Relaxed structures: CdHgZnTe3

In CdHgZnTe3, every Te atom was replaced by S or Se. Each began in the structure of CdHgZnTe3, and the atoms and the lattice relaxed within its symmetry.

CdHgZnTe3 (Cm), relaxed in PBEsol:
{"group": "Cm", "cell": {"a": 14.886, "b": 4.483, "c": 6.369, "beta": 115.31}, "sites": [["Cd", "2a", 0.4971, 0.5, 0.9974], ["Hg", "2a", 0.1699, 0.5, 0.6714], ["Te", "2a", 0.1734, 0, 0.4094], ["Te", "2a", 0.3337, 0.5, 0.1087], ["Te", "2a", 0.4927, 0, 0.7302], ["Zn", "2a", 0.3332, 0, 0.3329]]}

CdHgZnS3 (Cm), relaxed in r2SCAN:
{"group": "Cm", "cell": {"a": 13.433, "b": 4.022, "c": 5.764, "beta": 115.34}, "sites": [["Cd", "2a", 0.4964, 0.5, 0.9968], ["Hg", "2a", 0.1709, 0.5, 0.6752], ["S", "2a", 0.1751, 0, 0.4038], ["S", "2a", 0.3347, 0.5, 0.1167], ["S", "2a", 0.4897, 0, 0.7239], ["Zn", "2a", 0.3332, 0, 0.3336]]}

CdHgZnS3 (Cm), relaxed in PBEsol:
{"group": "Cm", "cell": {"a": 13.323, "b": 3.994, "c": 5.713, "beta": 115.35}, "sites": [["Cd", "2a", 0.4964, 0.5, 0.9969], ["Hg", "2a", 0.1706, 0.5, 0.6743], ["S", "2a", 0.1749, 0, 0.4046], ["S", "2a", 0.3346, 0.5, 0.1159], ["S", "2a", 0.4902, 0, 0.725], ["Zn", "2a", 0.3333, 0, 0.3333]]}

CdHgZnSe3 (Cm), relaxed in PBEsol:
{"group": "Cm", "cell": {"a": 13.938, "b": 4.188, "c": 5.972, "beta": 115.34}, "sites": [["Cd", "2a", 0.4963, 0.5, 0.9964], ["Hg", "2a", 0.1707, 0.5, 0.6733], ["Se", "2a", 0.1741, 0, 0.4057], ["Se", "2a", 0.3345, 0.5, 0.114], ["Se", "2a", 0.4911, 0, 0.7272], ["Zn", "2a", 0.3333, 0, 0.3334]]}
